Relaxed structures: Sc2O2Se

In Sc2O2Se, every Se atom was replaced by S or Te. Each began in the structure of Sc2O2Se, and the atoms and the lattice relaxed within its symmetry.

Sc2O2Se (I4/mmm), unstable to distortion according to a learned potential, relaxed in r2SCAN (VASP):
{"group": "I4/mmm", "cell": {"a": 3.617, "c": 11.35}, "sites": [["O", "4d", 0, 0.5, 0.25], ["Sc", "4e", 0, 0, 0.3399], ["Se", "2a", 0, 0, 0]]}

Sc2O2S (I4/mmm), unstable to distortion according to a learned potential, relaxed in r2SCAN (VASP):
{"group": "I4/mmm", "cell": {"a": 3.561, "c": 11.126}, "sites": [["O", "4d", 0, 0.5, 0.25], ["S", "2a", 0, 0, 0], ["Sc", "4e", 0, 0, 0.3436]]}

Sc2O2Te (I4/mmm), held on the lattice of Sc2O2Se, relaxed in PBE (GPAW):
{"group": "I4/mmm", "cell": {"a": 3.627, "c": 11.393}, "sites": [["O", "4d", 0, 0.5, 0.25], ["Sc", "4e", 0, 0, 0.3371], ["Te", "2a", 0, 0, 0]]}

Sc2O2Te (I4/mmm), held on the lattice of Sc2O2Se, relaxed in PBEsol (VASP):
{"group": "I4/mmm", "cell": {"a": 3.589, "c": 11.235}, "sites": [["O", "4d", 0, 0.5, 0.25], ["Sc", "4e", 0, 0, 0.3384], ["Te", "2a", 0, 0, 0]]}

Sc2O2Te (I4/mmm), held on the lattice of Sc2O2Se, relaxed in r2SCAN (VASP):
{"group": "I4/mmm", "cell": {"a": 3.617, "c": 11.349}, "sites": [["O", "4d", 0, 0.5, 0.25], ["Sc", "4e", 0, 0, 0.3377], ["Te", "2a", 0, 0, 0]]}
